Trigonal AgGaNI from first principles

This crystal was derived from AgGaNCl (R3m; itself made from CdS by substitution) by replacing Cl by I.

Method
PBEsol: plane-wave DFT (our DFT code), gave the structure
r2SCAN+SOC: meta-GGA DFT (our DFT code), relaxed for itself
MACE-MPA-0: machine-learned potential, relaxed for itself

Computing times, on virtual CPUs of a shared Intel Xeon (Granite Rapids) server
Method | k-points | One run
PBEsol (our DFT code) | 13×13×13 | 3.4 min on 1 CPU
r2SCAN+SOC (our DFT code) | 13×13×13 | 88 s on 12 CPUs
HSE06 (our DFT code) | 7×7×7 | 94 s on 4 CPUs
MACE-MPA-0 | n/a | under 1 s on 1 CPU
One run is the wall time to compute the 4-atom cell from scratch, at fixed geometry with those k-points, plus any analysis of its bands, orbitals and charges, which differs between methods.

A machine-learned potential finds that this structure, once disturbed, distorts and gains at least 196 meV per atom. The density of states is a broadened average over interpolated bands, and can be 20% or more from the value at the Fermi level itself. The formation energy's elemental references include the I2 molecule.

Structure
The crystal is trigonal (R3m). Its primitive cell in POSCAR format:
AgGaNI
1.0
-3.4046 0 0
1.7023 -2.9485 0
1.7023 0.9828 7.6046
N I Ga Ag
1 1 1 1
Direct
0.7362 0.8681 0.6043
0.787 0.3935 0.1805
0.0467 0.5234 0.5701
0.9301 0.965 0.8951

Properties
Property | Method and value
Formation energy (eV/atom) | PBEsol gives 0.014, r2SCAN+SOC gives 0.026, MACE-MPA-0 gives 0.035
Volume per atom (Å³) | PBEsol gives 19.08, r2SCAN+SOC gives 19.59, MACE-MPA-0 gives 20.28
Bulk modulus (GPa) | MACE-MPA-0 gives 55
Density of states at E_F (states/eV per atom) | PBEsol gives 0.23, r2SCAN+SOC gives 0.16
Highest phonon at Γ (cm⁻¹) | PBEsol gives 510, MACE-MPA-0 gives 366

It has no band gap in PBEsol. Local-orbital PBEsol in the program SIESTA disagrees on the formation energy, giving −0.185 eV/atom.

Stability
At 0 K, PBEsol finds no imaginary vibration at the zone centre, though MACE-MPA-0 finds it unstable, with imaginary vibration in a supercell of 16 atoms (down to 40i cm⁻¹).